Relaxed structures: Sr4Mg3

In Sr4Mg3, one Mg atom in 12 was replaced by Cu, Zn or In. All runs used one cell of 28 atoms, in which the atoms and the lattice relaxed.

Sr4Mg3 (Cmmm), relaxed in r2SCAN+rVV10:
{"group": "Cmmm", "cell": {"a": 6.705, "b": 11.619, "c": 7.089}, "sites": [["Mg", "2c", 0, 0.5, 0.5], ["Mg", "4f", 0.25, 0.25, 0.5], ["Sr", "4i", 0, 0.3332, 0], ["Sr", "4k", 0, 0, 0.26]]}

Sr4Mg3 (Cmmm), relaxed in HSE12:
{"group": "Cmmm", "cell": {"a": 6.769, "b": 11.75, "c": 7.2}, "sites": [["Mg", "2c", 0, 0.5, 0.5], ["Mg", "4f", 0.25, 0.25, 0.5], ["Sr", "4i", 0, 0.3334, 0], ["Sr", "4k", 0, 0, 0.2603]]}

Cu substituting for Mg in Sr4Mg3 (Cmmm), 1 in 12, relaxed in r2SCAN (doubtful: the cells may differ in a second way, such as a distortion that only some of them made, so their differences needn't come from the stated change):
28
Lattice="-6.5235 -0.0334 -7.2637 6.5235 -0.0334 -7.2637 6.5235 -11.7286 -0.0536" pbc="T T T"
Sr 3.26 -5.884 -12.652
Sr 0.487 -0.082 -12.597
Mg 4.962 -8.883 -11.074
Mg 6.535 -5.972 -10.891
Mg 8.218 -8.884 -10.757
Mg 1.637 -3.085 -10.777
Mg 4.882 -3.085 -10.777
Cu 9.783 -11.186 -10.204
Sr 3.26 -5.955 -9.167
Sr 0.112 -0.048 -9.144
Sr 3.26 -9.821 -7.915
Sr -3.264 -2.034 -7.871
Sr 3.26 -1.929 -7.386
Sr 9.783 -9.821 -7.272
Sr 0.027 -7.872 -7.193
Sr 6.492 -7.872 -7.193
Sr -0.002 -3.959 -7.188
Sr 6.521 -3.959 -7.188
Sr 3.26 -5.972 -5.387
Sr -0.491 -0.048 -5.333
Mg 3.26 -0.039 -3.89
Mg 8.081 -8.85 -3.81
Mg 1.569 -2.944 -3.801
Mg 4.95 -2.944 -3.801
Mg 6.508 -5.939 -3.628
Mg 4.825 -8.851 -3.493
Sr 3.26 -5.852 -1.904
Sr -0.116 -0.015 -1.88

Cu substituting for Mg in Sr4Mg3 (Cmmm), 1 in 12, relaxed in PBEsol (doubtful: the cells may differ in a second way, such as a distortion that only some of them made, so their differences needn't come from the stated change):
28
Lattice="-6.4854 -0.0104 -7.0832 6.4854 -0.0104 -7.0832 6.4854 -11.386 -0.0167" pbc="T T T"
Sr 3.241 -5.664 -12.344
Sr 0.262 -0.027 -12.321
Mg 4.913 -8.572 -10.71
Mg 8.192 -8.665 -10.554
Mg 6.49 -5.73 -10.62
Mg 1.689 -2.804 -10.565
Mg 4.792 -2.804 -10.565
Cu 9.726 -11.21 -10.032
Sr 3.241 -5.717 -8.924
Sr 0.088 -0.02 -8.914
Sr 3.241 -9.494 -7.448
Sr -3.245 -1.937 -7.433
Sr 9.726 -9.532 -7.163
Sr 3.241 -1.866 -7.196
Sr 0.003 -7.612 -7.029
Sr 6.479 -7.612 -7.029
Sr 0.003 -3.808 -7.032
Sr 6.478 -3.808 -7.032
Sr 3.241 -5.766 -5.26
Sr -0.266 -0.017 -5.238
Mg 3.241 -0.015 -3.707
Mg 8.053 -8.561 -3.627
Mg 1.569 -2.852 -3.622
Mg 4.912 -2.852 -3.622
Mg 4.774 -8.655 -3.471
Mg 6.477 -5.719 -3.536
Sr 3.241 -5.695 -1.84
Sr -0.092 -0.009 -1.831

Cu substituting for Mg in Sr4Mg3 (Cmmm), 1 in 12, relaxed in r2SCAN+rVV10 (doubtful: the cells may differ in a second way, such as a distortion that only some of them made, so their differences needn't come from the stated change):
28
Lattice="-6.4971 -0.0295 -7.2168 6.4971 -0.0295 -7.2168 6.4971 -11.6719 -0.0472" pbc="T T T"
Sr 3.246 -5.844 -12.568
Sr 0.494 -0.073 -12.514
Mg 4.942 -8.833 -10.998
Mg 6.507 -5.932 -10.812
Mg 8.189 -8.842 -10.687
Mg 1.643 -3.046 -10.704
Mg 4.849 -3.046 -10.704
Cu 9.743 -11.172 -10.15
Sr 3.246 -5.919 -9.102
Sr 0.108 -0.046 -9.082
Sr 3.246 -9.764 -7.842
Sr -3.251 -2.022 -7.803
Sr 3.246 -1.917 -7.328
Sr 9.743 -9.773 -7.232
Sr 0.023 -7.83 -7.151
Sr 6.469 -7.83 -7.151
Sr -0.001 -3.936 -7.146
Sr 6.494 -3.936 -7.146
Sr 3.246 -5.943 -5.35
Sr -0.498 -0.043 -5.298
Mg 3.246 -0.036 -3.867
Mg 8.048 -8.803 -3.781
Mg 1.558 -2.929 -3.773
Mg 4.935 -2.929 -3.773
Mg 6.482 -5.902 -3.596
Mg 4.801 -8.812 -3.47
Sr 3.246 -5.823 -1.887
Sr -0.112 -0.017 -1.865

Cu substituting for Mg in Sr4Mg3 (Cmmm), 1 in 12, relaxed in HSE06 (doubtful: the cells may differ in a second way, such as a distortion that only some of them made, so their differences needn't come from the stated change):
28
Lattice="-6.5466 -0.0231 -7.3839 6.5466 -0.0231 -7.3839 6.5466 -11.7646 -0.0377" pbc="T T T"
Sr 3.271 -5.871 -12.837
Sr 0.516 -0.064 -12.84
Mg 4.981 -8.891 -11.274
Mg 6.556 -5.968 -11.06
Mg 8.233 -8.883 -10.897
Mg 1.644 -3.066 -10.903
Mg 4.898 -3.066 -10.903
Cu 9.818 -11.267 -10.396
Sr 3.271 -5.947 -9.289
Sr 0.106 -0.04 -9.312
Sr 3.271 -9.842 -8.122
Sr -3.275 -2.019 -8.092
Sr 3.271 -1.946 -7.452
Sr 9.818 -9.843 -7.379
Sr 0.036 -7.882 -7.259
Sr 6.506 -7.882 -7.259
Sr -0.016 -3.96 -7.255
Sr 6.559 -3.96 -7.255
Sr 3.271 -5.99 -5.452
Sr -0.52 -0.041 -5.456
Mg 3.271 -0.032 -3.981
Mg 8.108 -8.868 -3.89
Mg 1.567 -2.952 -3.879
Mg 4.976 -2.952 -3.879
Mg 6.533 -5.945 -3.676
Mg 4.856 -8.86 -3.513
Sr 3.271 -5.878 -1.907
Sr -0.11 -0.017 -1.928

Cu substituting for Mg in Sr4Mg3 (Cmmm), 1 in 12, relaxed in HSE12 (doubtful: the cells may differ in a second way, such as a distortion that only some of them made, so their differences needn't come from the stated change):
28
Lattice="-6.5495 -0.0225 -7.4056 6.5495 -0.0225 -7.4056 6.5495 -11.7854 -0.0367" pbc="T T T"
Sr 3.273 -5.879 -12.867
Sr 0.534 -0.064 -12.878
Mg 4.985 -8.906 -11.314
Mg 6.559 -5.978 -11.089
Mg 8.232 -8.888 -10.92
Mg 1.64 -3.08 -10.926
Mg 4.905 -3.08 -10.926
Cu 9.822 -11.275 -10.425
Sr 3.273 -5.959 -9.314
Sr 0.106 -0.04 -9.345
Sr 3.273 -9.86 -8.172
Sr -3.277 -2.021 -8.142
Sr 3.273 -1.951 -7.471
Sr 9.822 -9.857 -7.394
Sr 0.041 -7.895 -7.272
Sr 6.504 -7.895 -7.272
Sr -0.021 -3.967 -7.265
Sr 6.566 -3.967 -7.265
Sr 3.273 -6.002 -5.46
Sr -0.538 -0.041 -5.473
Mg 3.273 -0.033 -4.002
Mg 8.109 -8.883 -3.908
Mg 1.565 -2.957 -3.897
Mg 4.98 -2.957 -3.897
Mg 6.536 -5.956 -3.683
Mg 4.863 -8.865 -3.515
Sr 3.273 -5.887 -1.91
Sr -0.11 -0.017 -1.94

Zn substituting for Mg in Sr4Mg3 (Cmmm), 1 in 12, relaxed in r2SCAN:
{"group": "Fmmm", "cell": {"a": 13.299, "b": 14.253, "c": 23.29}, "sites": [["Mg", "4b", 0, 0, 0.5], ["Mg", "8d", 0.25, 0, 0.25], ["Mg", "16n", 0.1196, 0, 0.1221], ["Mg", "16n", 0.1285, 0, 0.3749], ["Sr", "16j", 0.25, 0.25, 0.1666], ["Sr", "16m", 0, 0.1199, 0.2491], ["Sr", "16m", 0, 0.2445, 0.4169], ["Sr", "16o", 0.2409, 0.1193, 0], ["Zn", "4a", 0, 0, 0]]}

Zn substituting for Mg in Sr4Mg3 (Cmmm), 1 in 12, relaxed in PBEsol:
{"group": "Fmmm", "cell": {"a": 13.064, "b": 14.056, "c": 22.811}, "sites": [["Mg", "4b", 0, 0, 0.5], ["Mg", "8d", 0.25, 0, 0.25], ["Mg", "16n", 0.12, 0, 0.1218], ["Mg", "16n", 0.128, 0, 0.3751], ["Sr", "16j", 0.25, 0.25, 0.1665], ["Sr", "16m", 0, 0.1207, 0.2491], ["Sr", "16m", 0, 0.2456, 0.4169], ["Sr", "16o", 0.2415, 0.1202, 0], ["Zn", "4a", 0, 0, 0]]}

Zn substituting for Mg in Sr4Mg3 (Cmmm), 1 in 12, relaxed in r2SCAN+rVV10:
{"group": "Fmmm", "cell": {"a": 13.25, "b": 14.159, "c": 23.193}, "sites": [["Mg", "4b", 0, 0, 0.5], ["Mg", "8d", 0.25, 0, 0.25], ["Mg", "16n", 0.1198, 0, 0.1221], ["Mg", "16n", 0.1283, 0, 0.375], ["Sr", "16j", 0.25, 0.25, 0.1665], ["Sr", "16m", 0, 0.12, 0.2492], ["Sr", "16m", 0, 0.2457, 0.417], ["Sr", "16o", 0.2412, 0.1193, 0], ["Zn", "4a", 0, 0, 0]]}

Zn substituting for Mg in Sr4Mg3 (Cmmm), 1 in 12, relaxed in HSE06:
{"group": "Fmmm", "cell": {"a": 13.364, "b": 14.422, "c": 23.417}, "sites": [["Mg", "4b", 0, 0, 0.5], ["Mg", "8d", 0.25, 0, 0.25], ["Mg", "16n", 0.1202, 0, 0.1225], ["Mg", "16n", 0.1286, 0, 0.3748], ["Sr", "16j", 0.25, 0.25, 0.1667], ["Sr", "16m", 0, 0.12, 0.2489], ["Sr", "16m", 0, 0.2426, 0.4169], ["Sr", "16o", 0.2415, 0.1196, 0], ["Zn", "4a", 0, 0, 0]]}

Zn substituting for Mg in Sr4Mg3 (Cmmm), 1 in 12, relaxed in HSE12:
{"group": "Fmmm", "cell": {"a": 13.393, "b": 14.418, "c": 23.472}, "sites": [["Mg", "4b", 0, 0, 0.5], ["Mg", "8d", 0.25, 0, 0.25], ["Mg", "16n", 0.1202, 0, 0.1225], ["Mg", "16n", 0.1287, 0, 0.3747], ["Sr", "16j", 0.25, 0.25, 0.1667], ["Sr", "16m", 0, 0.1198, 0.2489], ["Sr", "16m", 0, 0.2427, 0.4169], ["Sr", "16o", 0.2415, 0.1194, 0], ["Zn", "4a", 0, 0, 0]]}

In substituting for Mg in Sr4Mg3 (Cmmm), 1 in 12, relaxed in r2SCAN:
{"group": "Fmmm", "cell": {"a": 13.33, "b": 14.245, "c": 23.33}, "sites": [["In", "4a", 0, 0, 0], ["Mg", "4b", 0, 0, 0.5], ["Mg", "8d", 0.25, 0, 0.25], ["Mg", "16n", 0.121, 0, 0.1234], ["Mg", "16n", 0.1282, 0, 0.3746], ["Sr", "16j", 0.25, 0.25, 0.1666], ["Sr", "16m", 0, 0.12, 0.2498], ["Sr", "16m", 0, 0.2489, 0.4176], ["Sr", "16o", 0.2425, 0.1191, 0]]}

In substituting for Mg in Sr4Mg3 (Cmmm), 1 in 12, relaxed in PBEsol:
{"group": "Fmmm", "cell": {"a": 13.104, "b": 14.039, "c": 22.874}, "sites": [["In", "4a", 0, 0, 0], ["Mg", "4b", 0, 0, 0.5], ["Mg", "8d", 0.25, 0, 0.25], ["Mg", "16n", 0.1215, 0, 0.1233], ["Mg", "16n", 0.1275, 0, 0.3749], ["Sr", "16j", 0.25, 0.25, 0.1666], ["Sr", "16m", 0, 0.1208, 0.2499], ["Sr", "16m", 0, 0.2499, 0.0825], ["Sr", "16o", 0.2432, 0.1199, 0]]}

In substituting for Mg in Sr4Mg3 (Cmmm), 1 in 12, relaxed in r2SCAN+rVV10:
{"group": "Fmmm", "cell": {"a": 13.28, "b": 14.156, "c": 23.234}, "sites": [["In", "4a", 0, 0, 0], ["Mg", "4b", 0, 0, 0.5], ["Mg", "8d", 0.25, 0, 0.25], ["Mg", "16n", 0.121, 0, 0.1234], ["Mg", "16n", 0.1281, 0, 0.3747], ["Sr", "16j", 0.25, 0.25, 0.1666], ["Sr", "16m", 0, 0.1201, 0.2498], ["Sr", "16m", 0, 0.2495, 0.4176], ["Sr", "16o", 0.2426, 0.1192, 0]]}

In substituting for Mg in Sr4Mg3 (Cmmm), 1 in 12, relaxed in HSE06:
{"group": "Fmmm", "cell": {"a": 13.373, "b": 14.407, "c": 23.448}, "sites": [["In", "4a", 0, 0, 0], ["Mg", "4b", 0, 0, 0.5], ["Mg", "8d", 0.25, 0, 0.25], ["Mg", "16n", 0.1205, 0, 0.1229], ["Mg", "16n", 0.1287, 0, 0.3742], ["Sr", "16j", 0.25, 0.25, 0.1667], ["Sr", "16m", 0, 0.1201, 0.2495], ["Sr", "16m", 0, 0.248, 0.4176], ["Sr", "16o", 0.2422, 0.1193, 0]]}

In substituting for Mg in Sr4Mg3 (Cmmm), 1 in 12, relaxed in HSE12:
{"group": "Fmmm", "cell": {"a": 13.385, "b": 14.419, "c": 23.497}, "sites": [["In", "4a", 0, 0, 0], ["Mg", "4b", 0, 0, 0.5], ["Mg", "8d", 0.25, 0, 0.25], ["Mg", "16n", 0.1201, 0, 0.1226], ["Mg", "16n", 0.1291, 0, 0.3741], ["Sr", "16j", 0.25, 0.25, 0.1668], ["Sr", "16m", 0, 0.1199, 0.2494], ["Sr", "16m", 0, 0.2475, 0.4177], ["Sr", "16o", 0.2418, 0.1192, 0]]}
